Crystal record: RbKCdSn (Amm2)

The starting structure is a calculated one from the Open Quantum Materials Database.

How was it computed?
Structure relaxed by r2SCAN in the program VASP. Also run on that structure: the hybrid HSE06 (VASP). Relaxed separately: PBEsol (VASP) and the machine-learned potential PET-OMat-S.

Computing times, on virtual CPUs of a shared Intel Xeon server
Method | k-points | One run
r2SCAN (VASP) | 4×4×4 | not given
r2SCAN (GPAW) | 4×4×4 | 2.7 min on 8 CPUs
PBEsol (VASP) | 4×4×4 | not given
SCAN (VASP) | 4×4×4 | not given
r2SCAN0 (VASP) | 3×2×2 | not given
HSE06 (VASP) | 3×2×2 | not given
PET-OMat-S | n/a | under 1 s on 1 CPU
One run is the wall time to compute the 8-atom cell from scratch, at fixed geometry with those k-points, plus any analysis of its bands, orbitals and charges, which differs between methods.

Where are the atoms?
The crystal is orthorhombic (Amm2). Its primitive cell in extended XYZ format, in Å:
8
Lattice="6.5777 0 0 0 5.5952 4.3422 0 -5.5952 4.3422" pbc="T T T"
K 3.289 1.909 2.568
K 3.289 -1.909 2.568
Rb 0 -3.68 4.411
Rb 0 3.68 4.411
Cd 1.641 0 5.636
Cd 4.936 0 5.636
Sn 0 0 3.39
Sn 3.289 0 7.876

What is known of its stability?
At 0 K, PBEsol finds no imaginary vibration at the zone centre.

What does the calculation predict?
Property | r2SCAN | HSE06 | PBEsol | PET-OMat-S
Band gap (eV) | 0.24 | 0.38 | 0.07 | n/a
Formation energy (eV/atom) | −0.284 | n/a | −0.202 | −0.224
Volume per atom (Å³) | 39.95 | n/a | 38.40 | 41.25
Bulk modulus (GPa) | 15 | n/a | 14 | 12
Shear modulus (GPa) | 8 | n/a | 8 | 6
Debye temperature from elasticity (K) | 140 | n/a | 139 | 121

r2SCAN0 typically makes a semiconductor's gap 0.7 eV too wide. The hybrid r2SCAN0 in the program VASP disagrees on the band gap, giving 1.04 eV.